Relaxed structures: GaAl6P7

One point defect at a time was put into GaAl6P7: Al vacancy (site 5 of 6); P vacancy (site 1 of 7); P vacancy (site 6 of 7). The perfect cell has 42 atoms. Its lattice was held, and the atoms relaxed.

GaAl6P7 (Cm), relaxed in PBEsol:
{"group": "Cm", "cell": {"a": 16.838, "b": 3.868, "c": 9.466, "beta": 111.97}, "sites": [["Al", "2a", 0.0717, 0.5, 0.7145], ["Al", "2a", 0.1431, 0, 0.4287], ["Al", "2a", 0.2142, 0.5, 0.1422], ["Al", "2a", 0.3572, 0.5, 0.5717], ["Al", "2a", 0.4284, 0, 0.2856], ["Al", "2a", 0.4998, 0.5, 0.0002], ["Ga", "2a", 0.2858, 0, 0.8571], ["P", "2a", 0.0711, 0.5, 0.9641], ["P", "2a", 0.1431, 0, 0.6788], ["P", "2a", 0.2144, 0.5, 0.3926], ["P", "2a", 0.2856, 0, 0.1066], ["P", "2a", 0.3569, 0.5, 0.8216], ["P", "2a", 0.4286, 0, 0.536], ["P", "2a", 0.5, 0.5, 0.2504]]}

A neutral Al vacancy (site 5 of 6) in GaAl6P7 (Cm), 42-atom cell, spin-polarized, relaxed in r2SCAN:
41
Lattice="-3.5502 0 8.7923 -8.4341 -5.8103 -0.001 8.4341 -5.8103 0.001" pbc="T T T"
Al -0.009 -7.747 0.022
P -1.333 -9.685 0.314
P -1.333 -5.809 0.314
P -1.33 -1.937 0.296
Ga -5.33 -7.747 1.255
Ga 3.11 -5.803 1.28
Ga -5.324 -3.88 1.279
P 1.802 -7.747 1.549
P -6.658 -5.812 1.567
P 1.776 -3.872 1.568
Al -2.203 -9.661 2.515
Al -2.203 -5.833 2.515
Al -2.219 -1.937 2.504
P -3.559 -7.747 2.827
P 4.899 -5.801 2.831
P -3.535 -3.883 2.83
Al -7.538 -5.79 3.766
Al 0.896 -3.894 3.767
P -0.446 -9.682 4.09
P -0.446 -5.812 4.09
P -0.439 -1.937 4.073
Al -4.441 -7.747 5.03
Al 3.973 -5.815 5.011
Al -4.461 -3.869 5.01
P 2.656 -7.747 5.337
P -5.772 -5.813 5.341
P 2.662 -3.871 5.342
Al -1.323 -9.667 6.279
Al -1.323 -5.827 6.279
Al -1.333 -1.937 6.272
P -2.666 -7.747 6.609
P 5.77 -5.808 6.582
P -2.664 -3.875 6.581
Al 1.758 -7.747 7.521
Al -6.663 -5.811 7.541
Al 1.771 -3.873 7.542
P -7.994 -7.747 7.849
P 0.438 -5.81 7.863
P -7.996 -3.874 7.862
Al -3.546 -11.617 8.785
Al -3.546 -3.877 8.785

A neutral Al vacancy (site 5 of 6) in GaAl6P7 (Cm), 42-atom cell, spin-polarized, relaxed in PBEsol (doubtful):
41
Lattice="-3.5435 0 8.7778 -8.4191 -5.8019 -0.0013 8.4191 -5.8019 0.0013" pbc="T T T"
Al 0.059 -7.736 0.089
P -1.313 -9.663 0.328
P -1.313 -5.809 0.328
P -1.342 -1.934 0.264
Ga -5.31 -7.736 1.265
Ga 3.079 -5.839 1.289
Ga -5.341 -3.831 1.288
P -6.638 -5.798 1.562
P 1.781 -3.872 1.563
P 1.748 -7.736 1.787
Al -2.159 -9.645 2.544
Al -2.159 -5.826 2.544
Al -2.217 -1.934 2.481
P -3.539 -7.736 2.841
P 4.89 -5.791 2.825
P -3.529 -3.879 2.824
Al -7.53 -5.759 3.762
Al 0.889 -3.911 3.763
P -0.341 -9.561 4.065
P -0.341 -5.911 4.065
P -0.434 -1.934 4.054
Al -4.423 -7.736 5.047
Al 3.917 -5.849 4.99
Al -4.502 -3.821 4.988
P 2.468 -7.736 5.155
P -5.762 -5.801 5.34
P 2.657 -3.869 5.341
Al -1.31 -9.658 6.225
Al -1.31 -5.813 6.225
Al -1.335 -1.934 6.251
P 5.737 -5.809 6.542
P -2.682 -3.86 6.541
P -2.639 -7.736 6.624
Al 1.752 -7.736 7.437
Al -6.649 -5.798 7.543
Al 1.771 -3.871 7.544
P -7.982 -7.736 7.842
P 0.424 -5.81 7.849
P -7.995 -3.86 7.848
Al -3.536 -11.602 8.761
Al -3.536 -3.869 8.761

A neutral P vacancy (site 1 of 7) in GaAl6P7 (Cm), 42-atom cell, spin-polarized, relaxed in r2SCAN:
41
Lattice="-3.5502 0 8.7923 -8.4341 -5.8103 -0.001 8.4341 -5.8103 0.001" pbc="T T T"
Al 0.023 -7.747 0.037
P -1.334 -9.692 0.316
P -1.334 -5.802 0.316
Ga -5.343 -7.747 1.215
Ga 3.084 -5.787 1.254
Ga -5.35 -3.897 1.253
P -6.705 -5.835 1.54
P 1.729 -3.848 1.541
P 1.788 -7.747 1.633
Al -2.279 -1.937 2.214
Al -2.226 -9.679 2.517
Al -2.226 -5.815 2.517
P -3.569 -7.747 2.807
P 4.876 -5.81 2.802
P -3.558 -3.873 2.801
Al -7.567 -5.826 3.748
Al 0.867 -3.857 3.749
Al 0.926 -7.747 3.868
P -0.523 -1.937 3.922
P -0.439 -9.68 4.095
P -0.439 -5.814 4.095
Al -4.441 -7.747 5.022
Al 4.002 -5.825 5.026
Al -4.432 -3.858 5.025
P -5.778 -5.808 5.319
P 2.656 -3.876 5.32
P 2.693 -7.747 5.517
Al -1.346 -1.937 6.189
Al -1.291 -9.662 6.313
Al -1.291 -5.832 6.313
P -2.658 -7.747 6.614
P -11.082 -5.805 6.591
P -2.648 -3.878 6.592
Al -6.661 -5.811 7.532
Al 1.773 -3.873 7.533
P -8.006 -7.747 7.793
Al 1.97 -7.747 7.875
P 0.499 -5.837 7.892
P -7.935 -3.847 7.891
Al 4.834 -5.848 8.765
Al -3.6 -3.835 8.764

A neutral P vacancy (site 1 of 7) in GaAl6P7 (Cm), 42-atom cell, spin-polarized, relaxed in PBEsol:
41
Lattice="-3.5435 0 8.7778 -8.4191 -5.8019 -0.0013 8.4191 -5.8019 0.0013" pbc="T T T"
Al 0.033 -7.736 0.037
P -1.339 -9.654 0.317
P -1.339 -5.818 0.317
Ga -5.352 -7.736 1.207
Ga 3.075 -5.777 1.244
Ga -5.344 -3.893 1.243
P -6.715 -5.827 1.52
P 1.704 -3.843 1.521
P 1.79 -7.736 1.636
Al -2.201 -1.934 2.207
Al -2.228 -9.657 2.511
Al -2.228 -5.815 2.511
P -3.583 -7.736 2.801
P 4.884 -5.818 2.773
P -3.535 -3.852 2.771
Al -7.544 -5.811 3.738
Al 0.875 -3.859 3.739
Al 0.917 -7.736 3.865
P -0.505 -1.934 3.935
P -0.445 -9.669 4.093
P -0.445 -5.803 4.093
Al -4.435 -7.736 5.017
Al 4.022 -5.818 5.008
Al -4.397 -3.852 5.007
P -5.758 -5.789 5.306
P 2.661 -3.881 5.308
P 2.707 -7.736 5.488
Al -1.357 -1.934 6.194
Al -1.285 -9.653 6.316
Al -1.285 -5.819 6.316
P -2.649 -7.736 6.602
P -11.074 -5.799 6.617
P -2.655 -3.87 6.618
Al -6.65 -5.801 7.517
Al 1.769 -3.869 7.518
P -7.995 -7.736 7.777
Al 2.029 -7.736 7.825
P 0.519 -5.849 7.882
P -7.9 -3.821 7.881
Al 4.736 -5.867 8.776
Al -3.683 -3.803 8.775

A neutral P vacancy (site 6 of 7) in GaAl6P7 (Cm), 42-atom cell, spin-polarized, relaxed in r2SCAN:
41
Lattice="-3.5502 0 8.7923 -8.4341 -5.8103 -0.001 8.4341 -5.8103 0.001" pbc="T T T"
Al -0.032 -7.768 0.035
Al -0.032 -3.852 0.035
P -1.345 -5.81 0.321
P -1.384 -9.736 0.369
P -1.384 -1.885 0.369
Ga -5.326 -7.771 1.246
Ga -5.326 -3.849 1.246
Ga 3.198 -5.81 1.336
P 1.77 -7.738 1.562
P -6.635 -5.81 1.551
P 1.77 -3.882 1.562
Al -2.232 -5.81 2.512
Al -2.28 -9.828 2.59
Al -2.28 -1.792 2.59
P -3.553 -7.807 2.826
P -3.553 -3.814 2.826
Al 0.879 -7.739 3.748
Al 0.879 -3.882 3.748
Al -7.528 -5.81 3.759
P -0.445 -9.697 4.09
P -0.471 -5.81 4.094
P -0.445 -1.924 4.09
Al 4.149 -5.81 4.843
Al -4.446 -7.759 5.019
Al -4.446 -3.861 5.019
P 2.711 -7.695 5.274
P -5.762 -5.81 5.334
P 2.711 -3.925 5.274
Al -1.32 -9.681 6.297
Al -1.367 -5.81 6.308
Al -1.32 -1.94 6.297
P -2.69 -7.766 6.617
P -11.087 -5.81 6.577
P -2.69 -3.854 6.617
Al 1.795 -7.699 7.502
Al -6.662 -5.81 7.533
Al 1.795 -3.922 7.502
P -7.96 -7.772 7.837
P 0.426 -5.81 7.846
P -7.96 -3.849 7.837
Al 4.883 -5.81 8.787

A neutral P vacancy (site 6 of 7) in GaAl6P7 (Cm), 42-atom cell, spin-polarized, relaxed in PBEsol:
41
Lattice="-3.5435 0 8.7778 -8.4191 -5.8019 -0.0013 8.4191 -5.8019 0.0013" pbc="T T T"
Al -0.017 -7.753 0.043
Al -0.017 -3.851 0.043
P -1.333 -5.802 0.327
P -1.376 -9.713 0.384
P -1.376 -1.891 0.384
Ga -5.31 -7.747 1.24
Ga -5.31 -3.857 1.24
Ga 3.206 -5.802 1.386
P -6.634 -5.802 1.523
P 1.791 -7.729 1.579
P 1.791 -3.875 1.579
Al -2.217 -5.802 2.52
Al -2.322 -9.802 2.588
Al -2.322 -1.801 2.588
P -3.55 -7.771 2.822
P -3.55 -3.833 2.822
Al -7.528 -5.802 3.736
Al 0.874 -7.737 3.756
Al 0.874 -3.867 3.756
P -0.465 -9.687 4.069
P -0.46 -5.802 4.112
P -0.465 -1.917 4.069
Al 4.15 -5.802 4.709
Al -4.442 -7.744 5.014
Al -4.442 -3.859 5.014
P 2.713 -7.675 5.26
P -5.764 -5.802 5.321
P 2.713 -3.929 5.26
Al -1.323 -9.676 6.279
Al -1.352 -5.802 6.33
Al -1.323 -1.928 6.279
P 5.74 -5.802 6.517
P -2.68 -7.755 6.61
P -2.68 -3.849 6.61
Al 1.809 -7.692 7.49
Al -6.648 -5.802 7.523
Al 1.809 -3.912 7.49
P -7.945 -7.762 7.82
P -7.945 -3.842 7.82
P 0.448 -5.802 7.888
Al 4.861 -5.802 8.743
